Crystal record: MoRu5Si4 (P4/mmm)

The starting structure is a calculated one from the Alexandria database (agm006112433).

Method
Structure relaxed by r2SCAN in our DFT code. Relaxed separately: the hybrid HSE06 (our DFT code), PBEsol (our DFT code) and the machine-learned potential PET-MAD-S 1.6.

Computing times, on virtual CPUs of a shared AMD EPYC server
Method | k-points | One run
r2SCAN (our DFT code) | 11×11×2 | 39 s on 1 CPU
r2SCAN (VASP) | 11×11×2 | not given
PBEsol (our DFT code) | 11×11×2 | 21 s on 1 CPU
r2SCAN+SOC (our DFT code) | 11×11×2 | 2.9 min on 4 CPUs
HSE06 (our DFT code) | 10×10×2 | 33 s on 4 CPUs
PET-MAD-S 1.6 | n/a | under 1 s on 1 CPU
One run is the wall time to compute the 10-atom cell from scratch, at fixed geometry with those k-points, plus any analysis of its bands, orbitals and charges, which differs between methods.

HSE06 tends to make a metal's bands too wide and its moments too large, so a GGA is often nearer to measurement. The density of states is a broadened average over interpolated bands, and can be 20% or more from the value at the Fermi level itself.

Structure
The crystal is tetragonal (P4/mmm). Its primitive cell in POSCAR format:
MoRu5Si4
1.0
2.8848 0 0
0 2.8848 0
0 0 15.3558
Si Mo Ru
4 1 5
Direct
0 0 0.2096
0 0 0.7904
0 0 0.4036
0 0 0.5964
0 0 0
0.5 0.5 0.5
0.5 0.5 0.1222
0.5 0.5 0.8778
0.5 0.5 0.3109
0.5 0.5 0.6891

Stability
At 0 K, PBEsol finds an imaginary vibration in a supercell of 500 atoms, which may only come from too few k-points, though HSE06 finds no imaginary vibration at the zone centre.

Properties
Property | Method and value
Formation energy (eV/atom) | r2SCAN gives −0.553, HSE06 gives −0.699, PBEsol gives −0.598, PET-MAD-S 1.6 gives −0.541
Volume per atom (Å³) | r2SCAN gives 12.78, HSE06 gives 12.59, PBEsol gives 12.70, PET-MAD-S 1.6 gives 12.79
Bulk modulus (GPa) | PBEsol gives 284, PET-MAD-S 1.6 gives 235
Density of states at E_F (states/eV per atom) | r2SCAN gives 0.23, HSE06 gives 0.21, PBEsol gives 0.27
Shear modulus (GPa) | PBEsol gives 122, PET-MAD-S 1.6 gives 121
Debye temperature from elasticity (K) | PBEsol gives 516, PET-MAD-S 1.6 gives 512

It has no band gap in r2SCAN, and the states at the Fermi level are mainly Ru d and Mo d. It has none in HSE06 either. With 15×15×3 k-points in place of 11×11×2, r2SCAN gives a density of states at E_F of 0.28 states/eV per atom.